Relaxed structures from a DFT study of O on Ge's site in Ge (Fd-3m)

They can include metastable forms and reference structures, such as a clean host or a free molecule. Learned potentials proposed many of the starting structures, and made any amorphous part.

A periodic cell (Ge127O, charge -1, net moment 1 μB), relaxed in r2SCAN with forces of up to 0.12 eV/Å left:
128
Lattice="11.353 -11.353 0 11.353 0 11.353 0 -11.353 11.353" pbc="T T T"
O 11.03 -10.724 0.801
Ge 2.084 -0.469 1.883
Ge 10.471 -9.399 1.957
Ge 7.808 -6.387 2.132
Ge 4.982 -3.544 2.128
Ge 12.136 -13.361 3.421
Ge 6.383 -7.805 3.549
Ge 9.167 -10.688 3.57
Ge 3.551 -4.947 3.55
Ge 10.672 -12.074 4.933
Ge 13.5 -9.258 4.915
Ge 10.675 -6.452 4.899
Ge 2.112 -3.5 4.921
Ge 7.797 -9.222 4.976
Ge 4.964 -6.382 4.967
Ge 7.824 -3.555 4.974
Ge 4.979 -0.705 4.96
Ge 12.085 -16.315 6.38
Ge 9.248 -13.484 6.363
Ge 14.905 -13.481 6.366
Ge 6.383 -10.645 6.393
Ge 12.068 -10.64 6.364
Ge 3.552 -7.8 6.399
Ge 9.241 -7.806 6.371
Ge 6.389 -4.965 6.386
Ge 10.651 -14.909 7.796
Ge 7.829 -12.067 7.787
Ge 13.484 -12.064 7.789
Ge 4.979 -9.217 7.814
Ge 10.652 -9.23 7.799
Ge 16.296 -9.219 7.777
Ge 2.119 -6.417 7.84
Ge 7.832 -6.375 7.795
Ge 13.483 -6.38 7.799
Ge 4.961 -3.548 7.8
Ge 7.808 -0.713 7.808
Ge 10.675 -3.476 7.876
Ge 9.245 -16.337 9.22
Ge 14.906 -16.331 9.223
Ge 6.417 -13.48 9.218
Ge 12.071 -13.486 9.214
Ge 17.733 -13.482 9.223
Ge 9.231 -10.644 9.221
Ge 14.896 -10.642 9.213
Ge 6.408 -7.793 9.216
Ge 12.063 -7.799 9.219
Ge 9.24 -4.951 9.227
Ge 12.158 -19.272 9.333
Ge 3.565 -10.599 9.269
Ge 10.679 -17.771 10.617
Ge 7.824 -14.914 10.635
Ge 13.48 -14.913 10.64
Ge 4.996 -12.071 10.627
Ge 10.653 -12.068 10.637
Ge 16.309 -12.064 10.641
Ge 7.817 -9.221 10.643
Ge 13.482 -9.222 10.64
Ge 19.089 -9.192 10.613
Ge 4.975 -6.397 10.642
Ge 10.653 -6.378 10.649
Ge 16.301 -6.36 10.639
Ge 7.798 -3.553 10.642
Ge 13.506 -3.499 10.677
Ge 10.482 -0.535 10.822
Ge 2.08 -9.471 10.885
Ge 14.914 -19.209 12.022
Ge 9.179 -19.137 12.002
Ge 6.394 -16.319 12.059
Ge 12.067 -16.34 12.062
Ge 17.734 -16.325 12.064
Ge 9.229 -13.482 12.059
Ge 14.893 -13.489 12.061
Ge 20.525 -13.502 12.109
Ge 3.572 -13.433 12.098
Ge 6.4 -10.643 12.06
Ge 12.064 -10.642 12.06
Ge 17.72 -10.641 12.062
Ge 9.232 -7.801 12.064
Ge 14.896 -7.794 12.059
Ge 12.071 -4.945 12.059
Ge 13.497 -17.791 13.447
Ge 10.652 -14.906 13.475
Ge 16.296 -14.925 13.486
Ge 7.815 -12.063 13.485
Ge 13.481 -12.065 13.484
Ge 19.093 -12.09 13.509
Ge 4.998 -9.211 13.489
Ge 10.654 -9.218 13.488
Ge 16.308 -9.22 13.485
Ge 7.825 -6.369 13.485
Ge 13.486 -6.371 13.484
Ge 10.669 -3.52 13.494
Ge 14.92 -22.03 14.847
Ge 12.053 -19.307 14.753
Ge 17.769 -19.153 14.9
Ge 14.874 -16.351 14.897
Ge 9.241 -16.33 14.9
Ge 20.598 -16.302 14.904
Ge 6.4 -13.486 14.907
Ge 12.063 -13.486 14.905
Ge 17.689 -13.506 14.923
Ge 9.231 -10.639 14.904
Ge 14.895 -10.643 14.908
Ge 12.071 -7.794 14.906
Ge 16.329 -17.745 16.309
Ge 13.484 -14.905 16.328
Ge 19.156 -14.902 16.32
Ge 10.654 -12.055 16.327
Ge 16.3 -12.066 16.343
Ge 7.822 -9.218 16.334
Ge 13.483 -9.219 16.331
Ge 10.65 -6.378 16.329
Ge 17.744 -21.993 17.74
Ge 14.877 -19.156 17.703
Ge 12.05 -16.317 17.74
Ge 17.733 -16.319 17.736
Ge 9.241 -13.48 17.75
Ge 20.595 -19.155 17.756
Ge 14.879 -13.477 17.77
Ge 12.07 -10.641 17.76
Ge 19.155 -17.736 19.155
Ge 16.331 -14.892 19.164
Ge 13.5 -12.027 19.21
Ge 10.675 -9.2 19.188
Ge 17.686 -19.131 20.548
Ge 20.534 -21.936 20.561
Ge 14.881 -16.288 20.574
Ge 12.059 -13.333 20.729

A periodic cell (Ge53O), relaxed in r2SCAN with forces of up to 0.20 eV/Å left:
54
Lattice="8.5147 -8.5147 0 8.5147 0 8.5147 0 -8.5147 8.5147" pbc="T T T"
Ge 7.993 -6.472 1.989
Ge 2.056 -0.528 1.992
Ge 4.94 -3.583 2.115
Ge 9.219 -10.608 3.466
Ge 6.425 -7.813 3.469
Ge 3.521 -4.997 3.545
Ge 7.792 -9.243 4.924
Ge 7.751 -3.589 4.932
Ge 4.925 -0.77 4.932
Ge 4.926 -6.427 4.956
Ge 10.64 -6.393 4.962
Ge 2.085 -3.597 4.958
Ge 6.38 -10.651 6.364
Ge 12.022 -10.686 6.37
Ge 9.208 -7.827 6.365
Ge 6.352 -5.009 6.371
Ge 9.172 -13.577 6.46
Ge 3.463 -7.854 6.459
Ge 7.778 -12.069 7.791
Ge 4.962 -9.255 7.791
Ge 10.625 -9.243 7.781
Ge 7.791 -6.41 7.781
Ge 13.464 -6.409 7.782
Ge 4.899 -3.619 7.769
Ge 10.625 -3.566 7.787
Ge 7.756 -0.76 7.781
Ge 1.993 -6.53 8.051
Ge 6.412 -13.542 9.204
Ge 9.212 -10.658 9.218
Ge 14.851 -10.7 9.185
Ge 3.497 -10.624 9.209
Ge 6.374 -7.821 9.218
Ge 12.046 -7.827 9.211
Ge 9.205 -4.988 9.21
Ge 12.028 -13.519 9.259
O 9.558 -16.012 9.541
Ge 10.638 -12.058 10.646
Ge 7.791 -9.241 10.629
Ge 13.472 -9.249 10.61
Ge 4.974 -6.396 10.645
Ge 10.62 -6.412 10.622
Ge 7.785 -3.562 10.611
Ge 12.042 -16.318 12.045
Ge 9.23 -13.51 12.041
Ge 6.363 -10.671 12.036
Ge 14.905 -13.486 12.065
Ge 12.062 -10.64 12.065
Ge 9.207 -7.825 12.061
Ge 13.472 -12.074 13.467
Ge 10.616 -9.249 13.475
Ge 7.777 -6.423 13.475
Ge 14.867 -16.357 14.887
Ge 12.057 -13.488 14.898
Ge 9.199 -10.675 14.888

A periodic cell (Ge127O, charge -2), relaxed in r2SCAN with forces of up to 0.11 eV/Å left:
128
Lattice="11.353 -11.353 0 11.353 0 11.353 0 -11.353 11.353" pbc="T T T"
O 12.144 -10.562 1.929
Ge 7.874 -6.452 2.085
Ge 4.901 -3.479 2.085
Ge 10.799 -9.374 2.304
Ge 1.979 -0.555 2.304
Ge 6.401 -7.801 3.53
Ge 3.551 -4.952 3.529
Ge 12.009 -13.516 3.582
Ge 9.189 -10.696 3.582
Ge 4.976 -6.377 4.94
Ge 7.797 -3.556 4.94
Ge 10.615 -12.091 5.006
Ge 7.796 -9.225 4.964
Ge 13.509 -9.197 5.004
Ge 10.641 -6.368 4.975
Ge 2.128 -3.556 4.964
Ge 4.985 -0.711 4.975
Ge 12.063 -16.327 6.386
Ge 9.202 -13.504 6.419
Ge 14.902 -13.484 6.385
Ge 6.378 -10.642 6.385
Ge 12.062 -10.643 6.387
Ge 3.556 -7.796 6.369
Ge 9.221 -7.803 6.385
Ge 6.386 -4.967 6.383
Ge 10.64 -14.919 7.811
Ge 7.786 -12.065 7.811
Ge 13.483 -12.063 7.803
Ge 4.95 -9.231 7.795
Ge 10.643 -9.222 7.803
Ge 16.339 -9.22 7.813
Ge 2.121 -6.403 7.796
Ge 7.8 -6.385 7.808
Ge 13.486 -6.366 7.813
Ge 4.967 -3.551 7.808
Ge 10.648 -3.523 7.804
Ge 7.828 -0.704 7.803
Ge 12.124 -19.229 9.223
Ge 9.229 -16.346 9.238
Ge 14.903 -16.343 9.219
Ge 6.359 -13.477 9.237
Ge 12.063 -13.489 9.226
Ge 17.758 -13.486 9.217
Ge 3.478 -10.582 9.219
Ge 9.216 -10.642 9.225
Ge 14.908 -10.644 9.226
Ge 6.362 -7.802 9.219
Ge 12.062 -7.797 9.226
Ge 9.219 -4.948 9.217
Ge 10.682 -17.79 10.604
Ge 7.797 -14.908 10.634
Ge 13.484 -14.916 10.633
Ge 10.641 -12.064 10.636
Ge 16.336 -12.064 10.634
Ge 4.915 -12.024 10.603
Ge 19.214 -9.26 10.606
Ge 7.788 -9.222 10.633
Ge 13.485 -9.22 10.636
Ge 10.64 -6.37 10.634
Ge 16.329 -6.376 10.634
Ge 13.444 -3.492 10.608
Ge 4.917 -6.435 10.666
Ge 7.839 -3.514 10.66
Ge 1.799 -9.557 10.751
Ge 10.971 -0.377 10.774
Ge 14.757 -19.301 11.925
Ge 20.705 -13.353 11.913
Ge 17.733 -16.325 12.021
Ge 14.908 -13.489 12.049
Ge 9.215 -7.797 12.049
Ge 9.365 -19.294 12.058
Ge 6.386 -16.319 12.071
Ge 12.061 -16.346 12.052
Ge 9.218 -13.488 12.059
Ge 3.411 -13.342 12.057
Ge 6.359 -10.645 12.052
Ge 12.063 -10.643 12.059
Ge 17.766 -10.64 12.051
Ge 14.908 -7.798 12.059
Ge 12.064 -4.941 12.052
Ge 13.508 -17.783 13.428
Ge 19.198 -12.096 13.424
Ge 4.922 -9.198 13.428
Ge 10.608 -3.507 13.422
Ge 10.648 -14.911 13.464
Ge 16.33 -14.912 13.464
Ge 7.794 -12.058 13.464
Ge 13.488 -12.069 13.465
Ge 10.636 -9.217 13.465
Ge 16.331 -9.228 13.464
Ge 7.793 -6.375 13.464
Ge 13.477 -6.375 13.464
Ge 14.94 -21.954 14.948
Ge 17.719 -19.162 14.868
Ge 12.105 -19.118 14.947
Ge 9.222 -16.333 14.884
Ge 14.896 -16.339 14.868
Ge 20.58 -16.302 14.868
Ge 6.372 -13.484 14.885
Ge 12.061 -13.486 14.89
Ge 17.755 -13.478 14.869
Ge 9.22 -10.644 14.89
Ge 14.904 -10.642 14.89
Ge 12.063 -7.801 14.89
Ge 16.32 -17.738 16.304
Ge 13.487 -14.915 16.294
Ge 19.155 -14.902 16.303
Ge 10.643 -12.062 16.307
Ge 16.333 -12.067 16.294
Ge 7.79 -9.218 16.294
Ge 13.482 -9.223 16.307
Ge 10.637 -6.371 16.294
Ge 17.753 -21.997 17.747
Ge 20.574 -19.155 17.711
Ge 12.062 -16.305 17.747
Ge 17.738 -16.32 17.733
Ge 9.216 -13.49 17.722
Ge 14.903 -13.485 17.712
Ge 12.062 -10.643 17.735
Ge 14.92 -19.138 17.772
Ge 19.161 -17.742 19.142
Ge 16.317 -14.898 19.142
Ge 13.495 -12.077 19.135
Ge 10.629 -9.209 19.136
Ge 20.655 -22.057 20.584
Ge 17.767 -19.162 20.592
Ge 14.896 -16.291 20.592
Ge 12 -13.402 20.587

A periodic cell (Ge127O, charge -2), relaxed in r2SCAN with forces of up to 0.10 eV/Å left:
128
Lattice="11.353 -11.353 0 11.353 0 11.353 0 -11.353 11.353" pbc="T T T"
O 11.885 -10.821 1.943
Ge 7.873 -6.457 2.088
Ge 4.895 -3.48 2.088
Ge 10.792 -9.388 2.297
Ge 1.964 -0.562 2.298
Ge 6.398 -7.806 3.534
Ge 3.546 -4.954 3.534
Ge 12.022 -13.526 3.594
Ge 9.179 -10.68 3.594
Ge 4.974 -6.378 4.939
Ge 7.796 -3.556 4.935
Ge 10.615 -12.089 4.992
Ge 7.784 -9.226 4.978
Ge 13.512 -9.193 5
Ge 10.645 -6.387 4.953
Ge 2.126 -3.568 4.977
Ge 4.965 -0.706 4.953
Ge 12.061 -16.339 6.394
Ge 9.208 -13.496 6.413
Ge 14.903 -13.485 6.381
Ge 6.366 -10.645 6.394
Ge 12.061 -10.644 6.373
Ge 3.551 -7.8 6.364
Ge 9.22 -7.801 6.381
Ge 6.386 -4.966 6.378
Ge 10.637 -14.919 7.808
Ge 7.786 -12.068 7.808
Ge 13.481 -12.06 7.792
Ge 4.936 -9.233 7.802
Ge 10.645 -9.224 7.793
Ge 16.338 -9.219 7.804
Ge 2.119 -6.415 7.803
Ge 7.804 -6.381 7.807
Ge 13.486 -6.367 7.804
Ge 4.972 -3.547 7.807
Ge 10.651 -3.53 7.786
Ge 7.822 -0.701 7.785
Ge 12.123 -19.24 9.234
Ge 9.227 -16.349 9.234
Ge 14.9 -16.337 9.213
Ge 6.356 -13.478 9.235
Ge 12.065 -13.487 9.217
Ge 17.761 -13.477 9.213
Ge 3.465 -10.582 9.232
Ge 9.218 -10.64 9.217
Ge 14.907 -10.644 9.218
Ge 6.366 -7.805 9.213
Ge 12.061 -7.798 9.218
Ge 9.228 -4.946 9.213
Ge 10.681 -17.792 10.604
Ge 7.796 -14.91 10.632
Ge 13.482 -14.911 10.634
Ge 10.642 -12.064 10.629
Ge 16.333 -12.061 10.634
Ge 4.911 -12.025 10.602
Ge 19.211 -9.26 10.596
Ge 7.793 -9.223 10.633
Ge 13.484 -9.221 10.631
Ge 10.644 -6.373 10.634
Ge 16.328 -6.377 10.625
Ge 13.444 -3.495 10.598
Ge 4.936 -6.415 10.654
Ge 7.862 -3.49 10.653
Ge 10.973 -0.375 10.746
Ge 1.806 -9.548 10.779
Ge 14.778 -19.279 11.91
Ge 20.726 -13.332 11.919
Ge 9.361 -19.298 12.05
Ge 12.063 -16.347 12.049
Ge 17.752 -16.307 12.007
Ge 6.356 -10.643 12.048
Ge 17.77 -10.64 12.049
Ge 12.064 -4.937 12.049
Ge 6.383 -16.323 12.07
Ge 9.219 -13.486 12.052
Ge 14.906 -13.485 12.053
Ge 3.407 -13.345 12.051
Ge 12.062 -10.643 12.053
Ge 9.22 -7.8 12.053
Ge 14.907 -7.798 12.052
Ge 13.525 -17.775 13.418
Ge 19.209 -12.085 13.424
Ge 4.929 -9.182 13.417
Ge 10.619 -3.498 13.424
Ge 10.647 -14.912 13.456
Ge 16.34 -14.908 13.457
Ge 7.792 -12.058 13.456
Ge 13.484 -12.064 13.468
Ge 10.642 -9.221 13.468
Ge 16.333 -9.226 13.457
Ge 7.797 -6.367 13.457
Ge 13.479 -6.373 13.458
Ge 14.927 -21.935 14.919
Ge 17.726 -19.157 14.86
Ge 12.124 -19.13 14.919
Ge 9.225 -16.335 14.879
Ge 14.902 -16.331 14.86
Ge 20.586 -16.295 14.86
Ge 6.369 -13.481 14.88
Ge 12.057 -13.488 14.884
Ge 17.763 -13.471 14.86
Ge 9.216 -10.648 14.884
Ge 14.907 -10.637 14.884
Ge 12.067 -7.798 14.885
Ge 16.32 -17.738 16.294
Ge 13.489 -14.913 16.287
Ge 19.163 -14.895 16.297
Ge 10.647 -12.058 16.302
Ge 16.335 -12.066 16.287
Ge 7.791 -9.217 16.287
Ge 13.477 -9.229 16.303
Ge 10.638 -6.37 16.287
Ge 17.742 -21.997 17.728
Ge 20.578 -19.156 17.704
Ge 12.062 -16.315 17.729
Ge 17.74 -16.317 17.72
Ge 9.217 -13.488 17.711
Ge 14.902 -13.479 17.705
Ge 12.061 -10.644 17.736
Ge 14.922 -19.136 17.765
Ge 19.162 -17.74 19.132
Ge 16.317 -14.896 19.133
Ge 13.495 -12.076 19.137
Ge 10.629 -9.208 19.137
Ge 20.645 -22.058 20.568
Ge 17.767 -19.162 20.581
Ge 14.895 -16.291 20.582
Ge 11.998 -13.412 20.571

A periodic cell (Ge53O, charge -1, net moment 1 μB), relaxed in r2SCAN with forces of up to 0.12 eV/Å left:
54
Lattice="8.5147 -8.5147 0 8.5147 0 8.5147 0 -8.5147 8.5147" pbc="T T T"
Ge 7.923 -6.545 2.104
Ge 4.959 -3.577 2.133
Ge 1.953 -0.577 2.05
Ge 9.251 -10.609 3.564
Ge 6.384 -7.769 3.588
Ge 3.529 -4.976 3.566
Ge 7.768 -9.245 4.987
Ge 4.915 -6.403 5.003
Ge 10.614 -6.4 4.992
Ge 2.103 -3.562 4.976
Ge 7.767 -3.543 5.016
Ge 4.932 -0.734 4.983
Ge 9.146 -13.495 6.33
Ge 6.353 -10.668 6.405
Ge 12.044 -10.674 6.421
Ge 3.503 -7.883 6.364
Ge 9.193 -7.822 6.424
Ge 6.334 -4.968 6.427
Ge 1.891 -6.584 7.664
Ge 7.952 -0.532 7.652
Ge 7.747 -12.111 7.81
Ge 4.907 -9.282 7.817
Ge 10.617 -9.25 7.827
Ge 7.762 -6.395 7.825
Ge 13.485 -6.379 7.809
Ge 10.657 -3.547 7.816
Ge 4.92 -3.57 7.866
O 0.57 -7.731 8.294
Ge 11.885 -13.643 9.223
Ge 9.189 -10.689 9.232
Ge 15.002 -10.528 9.207
Ge 6.321 -7.823 9.23
Ge 12.061 -7.815 9.227
Ge 9.202 -4.957 9.227
Ge 6.431 -13.571 9.287
Ge 3.471 -10.617 9.305
Ge 7.756 -9.252 10.622
Ge 13.504 -9.206 10.645
Ge 10.63 -6.386 10.626
Ge 7.81 -3.505 10.642
Ge 10.564 -12.142 10.656
Ge 4.865 -6.447 10.659
Ge 14.84 -13.466 11.982
Ge 12.061 -10.691 11.988
Ge 9.196 -7.821 12.026
Ge 11.978 -16.404 12.091
Ge 9.13 -13.529 12.117
Ge 6.36 -10.661 12.085
Ge 10.64 -9.274 13.388
Ge 7.738 -6.371 13.381
Ge 13.454 -12.075 13.461
Ge 14.868 -16.294 14.843
Ge 12.052 -13.494 14.911
Ge 9.26 -10.654 14.881

A periodic cell (Ge53O), relaxed in HSE06:
54
Lattice="8.5147 -8.5147 0 8.5147 0 8.5147 0 -8.5147 8.5147" pbc="T T T"
Ge 7.871 -6.444 2.18
Ge 4.973 -3.546 2.189
Ge 2.071 -0.647 2.183
Ge 9.238 -10.643 3.6
Ge 6.388 -7.789 3.602
Ge 3.537 -4.979 3.576
Ge 7.795 -9.233 5.006
Ge 4.935 -6.376 5.023
Ge 10.658 -6.373 5.01
Ge 2.141 -3.577 5.021
Ge 7.793 -3.519 5.024
Ge 4.998 -0.722 5.024
Ge 9.163 -13.513 6.378
Ge 6.364 -10.661 6.404
Ge 12.077 -10.658 6.43
Ge 3.507 -7.865 6.38
Ge 9.225 -7.803 6.414
Ge 6.37 -4.953 6.43
Ge 8.025 -0.491 7.744
Ge 7.783 -12.078 7.811
Ge 4.947 -9.245 7.813
Ge 10.648 -9.226 7.818
Ge 1.903 -6.605 7.754
Ge 7.801 -6.381 7.82
Ge 13.506 -6.363 7.813
Ge 10.671 -3.528 7.815
Ge 4.963 -3.552 7.874
O 9.207 -16.309 8.572
Ge 11.929 -13.613 9.208
Ge 9.22 -10.66 9.225
Ge 15.028 -10.515 9.199
Ge 6.367 -7.81 9.227
Ge 12.084 -7.797 9.224
Ge 9.232 -4.948 9.225
Ge 6.434 -13.522 9.271
Ge 3.507 -10.6 9.275
Ge 10.615 -12.102 10.635
Ge 7.798 -9.232 10.624
Ge 13.527 -9.194 10.633
Ge 4.924 -6.415 10.636
Ge 10.655 -6.375 10.623
Ge 7.834 -3.503 10.629
Ge 14.875 -13.451 11.991
Ge 12.093 -10.667 11.992
Ge 9.225 -7.803 12.03
Ge 12.064 -16.335 12.12
Ge 9.215 -13.483 12.12
Ge 6.403 -10.628 12.093
Ge 10.67 -9.251 13.388
Ge 7.78 -6.356 13.388
Ge 13.483 -12.06 13.452
Ge 14.937 -16.26 14.889
Ge 12.091 -13.458 14.921
Ge 9.29 -10.613 14.894

A periodic cell (Ge53O, charge -1, net moment 1 μB), relaxed in HSE06:
54
Lattice="8.5147 -8.5147 0 8.5147 0 8.5147 0 -8.5147 8.5147" pbc="T T T"
O 8.218 -7.871 0.861
Ge 2.109 -0.464 1.914
Ge 7.613 -6.552 1.996
Ge 4.988 -3.529 2.181
Ge 9.338 -10.515 3.473
Ge 6.317 -7.842 3.614
Ge 3.55 -4.949 3.593
Ge 7.846 -9.221 4.946
Ge 10.647 -6.387 4.925
Ge 4.965 -6.362 5.02
Ge 2.106 -3.539 4.991
Ge 7.859 -3.522 5.012
Ge 4.991 -0.71 5.005
Ge 6.448 -10.648 6.385
Ge 12.057 -10.636 6.413
Ge 9.229 -7.777 6.393
Ge 6.406 -4.934 6.42
Ge 9.313 -13.555 6.514
Ge 3.585 -7.778 6.479
Ge 7.843 -12.079 7.812
Ge 5.038 -9.237 7.81
Ge 10.627 -9.213 7.818
Ge 7.825 -6.361 7.829
Ge 13.391 -6.34 7.792
Ge 4.959 -3.542 7.829
Ge 10.656 -3.472 7.856
Ge 2.085 -6.602 8.05
Ge 7.665 -0.515 8.04
Ge 6.332 -13.456 9.193
Ge 12.071 -13.513 9.232
Ge 14.841 -10.652 9.301
Ge 3.59 -10.586 9.282
Ge 9.23 -10.645 9.263
Ge 6.409 -7.782 9.263
Ge 12.034 -7.791 9.261
Ge 9.227 -4.918 9.258
Ge 10.642 -12.097 10.651
Ge 7.83 -9.201 10.674
Ge 13.403 -9.246 10.7
Ge 10.63 -6.358 10.675
Ge 5.008 -6.348 10.688
Ge 7.837 -3.483 10.691
Ge 9.167 -13.577 11.975
Ge 12.09 -16.34 12.058
Ge 14.946 -13.443 12.104
Ge 11.998 -10.666 12.132
Ge 6.426 -10.631 12.112
Ge 9.233 -7.784 12.126
Ge 13.489 -12.051 13.506
Ge 7.833 -6.344 13.542
Ge 10.657 -9.182 13.56
Ge 14.863 -16.249 14.937
Ge 11.991 -13.432 14.894
Ge 9.204 -10.491 15.065

A periodic cell (Ge53O, charge -2), relaxed in HSE06:
54
Lattice="8.5147 -8.5147 0 8.5147 0 8.5147 0 -8.5147 8.5147" pbc="T T T"
O 9.418 -7.613 2.026
Ge 4.981 -3.532 2.07
Ge 7.984 -6.535 2.311
Ge 1.979 -0.532 2.312
Ge 3.564 -4.951 3.507
Ge 9.162 -10.681 3.562
Ge 6.349 -7.866 3.561
Ge 4.955 -6.384 4.938
Ge 2.132 -3.562 4.94
Ge 7.768 -9.262 4.994
Ge 10.689 -6.34 4.997
Ge 7.813 -3.489 4.986
Ge 5.023 -0.7 4.984
Ge 9.277 -13.544 6.371
Ge 6.351 -10.68 6.41
Ge 12.081 -10.657 6.364
Ge 3.486 -7.753 6.365
Ge 9.229 -7.8 6.364
Ge 6.372 -4.949 6.363
Ge 7.831 -12.108 7.76
Ge 4.922 -9.2 7.756
Ge 10.656 -9.227 7.773
Ge 7.802 -6.374 7.772
Ge 13.544 -6.39 7.773
Ge 4.945 -3.57 7.824
Ge 10.637 -3.483 7.777
Ge 1.791 -6.728 7.89
Ge 8.154 -0.352 7.948
Ge 11.921 -13.623 9.037
Ge 15.016 -10.526 9.008
Ge 9.228 -10.66 9.197
Ge 6.368 -7.803 9.196
Ge 12.091 -7.798 9.196
Ge 9.229 -4.938 9.197
Ge 6.504 -13.573 9.252
Ge 3.457 -10.524 9.251
Ge 13.53 -9.265 10.548
Ge 7.761 -3.498 10.548
Ge 10.668 -12.116 10.559
Ge 7.81 -9.219 10.6
Ge 4.914 -6.363 10.56
Ge 10.649 -6.38 10.598
Ge 14.888 -13.473 11.977
Ge 12.071 -10.656 11.976
Ge 6.391 -10.637 12.043
Ge 9.23 -7.798 12.036
Ge 12.127 -16.273 12.12
Ge 9.271 -13.416 12.12
Ge 13.481 -12.063 13.417
Ge 10.673 -9.242 13.418
Ge 7.789 -6.355 13.419
Ge 15 -16.345 14.92
Ge 12.102 -13.439 14.935
Ge 9.196 -10.54 14.926

A periodic cell (Ge53O, charge -3, net moment 1 μB), relaxed in HSE06:
54
Lattice="8.5147 -8.5147 0 8.5147 0 8.5147 0 -8.5147 8.5147" pbc="T T T"
O 9.429 -7.605 1.972
Ge 4.983 -3.527 2.043
Ge 7.984 -6.521 2.218
Ge 1.993 -0.535 2.222
Ge 9.202 -10.66 3.55
Ge 6.371 -7.824 3.547
Ge 3.575 -4.939 3.51
Ge 4.953 -6.39 4.945
Ge 2.125 -3.563 4.948
Ge 7.776 -9.252 4.971
Ge 10.678 -6.351 4.98
Ge 7.821 -3.485 5.003
Ge 5.029 -0.693 5.003
Ge 9.278 -13.544 6.379
Ge 6.359 -10.669 6.398
Ge 12.084 -10.665 6.377
Ge 9.227 -7.803 6.369
Ge 3.482 -7.75 6.374
Ge 6.364 -4.946 6.375
Ge 7.817 -12.113 7.758
Ge 4.913 -9.21 7.754
Ge 10.654 -9.23 7.782
Ge 7.799 -6.376 7.781
Ge 13.551 -6.379 7.773
Ge 10.648 -3.479 7.775
Ge 1.767 -6.747 7.903
Ge 4.938 -3.578 7.857
Ge 8.184 -0.33 7.977
Ge 11.901 -13.643 9.048
Ge 15.028 -10.516 9.009
Ge 9.219 -10.668 9.2
Ge 6.36 -7.811 9.199
Ge 12.097 -7.794 9.196
Ge 9.233 -4.934 9.197
Ge 6.5 -13.57 9.28
Ge 3.457 -10.526 9.277
Ge 10.65 -12.128 10.575
Ge 13.544 -9.251 10.558
Ge 7.802 -9.226 10.61
Ge 4.9 -6.381 10.576
Ge 10.656 -6.373 10.604
Ge 7.776 -3.487 10.558
Ge 14.888 -13.474 11.967
Ge 12.072 -10.655 11.966
Ge 9.231 -7.798 12.037
Ge 12.11 -16.318 12.12
Ge 9.228 -13.434 12.119
Ge 6.38 -10.648 12.054
Ge 13.481 -12.062 13.414
Ge 10.676 -9.245 13.421
Ge 7.785 -6.353 13.422
Ge 15.011 -16.346 14.938
Ge 12.094 -13.449 14.924
Ge 9.197 -10.533 14.94

A periodic cell (Ge53O, charge -4), relaxed in HSE06:
54
Lattice="8.5147 -8.5147 0 8.5147 0 8.5147 0 -8.5147 8.5147" pbc="T T T"
Ge 1.747 -0.219 1.643
O 8.727 -7.769 2.109
Ge 5.083 -3.69 2.066
Ge 7.712 -6.339 2.397
Ge 9.386 -10.473 3.372
Ge 3.567 -4.967 3.569
Ge 6.226 -7.772 3.699
Ge 7.821 -9.236 4.88
Ge 10.676 -6.388 4.899
Ge 2.091 -3.509 4.892
Ge 4.929 -0.683 4.874
Ge 7.829 -3.472 5.044
Ge 4.814 -6.413 5.129
Ge 12.093 -10.665 6.345
Ge 9.212 -7.787 6.341
Ge 9.331 -13.56 6.394
Ge 6.411 -10.632 6.355
Ge 6.359 -4.939 6.414
Ge 3.429 -7.861 6.533
Ge 7.852 -12.103 7.713
Ge 10.652 -9.225 7.744
Ge 13.53 -6.435 7.703
Ge 4.916 -9.342 7.828
Ge 7.805 -6.38 7.803
Ge 10.755 -3.494 7.807
Ge 4.982 -3.502 7.876
Ge 8.174 -0.36 7.925
Ge 1.758 -6.799 8.033
Ge 11.964 -13.612 9.043
Ge 15.071 -10.485 9.075
Ge 6.511 -13.612 9.166
Ge 9.229 -10.658 9.19
Ge 6.346 -7.827 9.194
Ge 12.082 -7.797 9.189
Ge 9.257 -4.922 9.186
Ge 3.523 -10.638 9.471
Ge 10.678 -12.107 10.561
Ge 7.8 -9.232 10.615
Ge 13.548 -9.205 10.585
Ge 4.918 -6.371 10.592
Ge 10.655 -6.374 10.616
Ge 7.859 -3.444 10.591
Ge 11.95 -16.4 11.901
Ge 14.938 -13.46 11.94
Ge 6.381 -10.68 12.05
Ge 12.096 -10.65 11.984
Ge 9.235 -13.374 12.127
Ge 9.233 -7.809 12.055
Ge 13.523 -12.07 13.411
Ge 10.675 -9.263 13.448
Ge 7.798 -6.342 13.436
Ge 14.972 -16.405 14.849
Ge 12.085 -13.481 14.862
Ge 9.241 -10.584 14.982
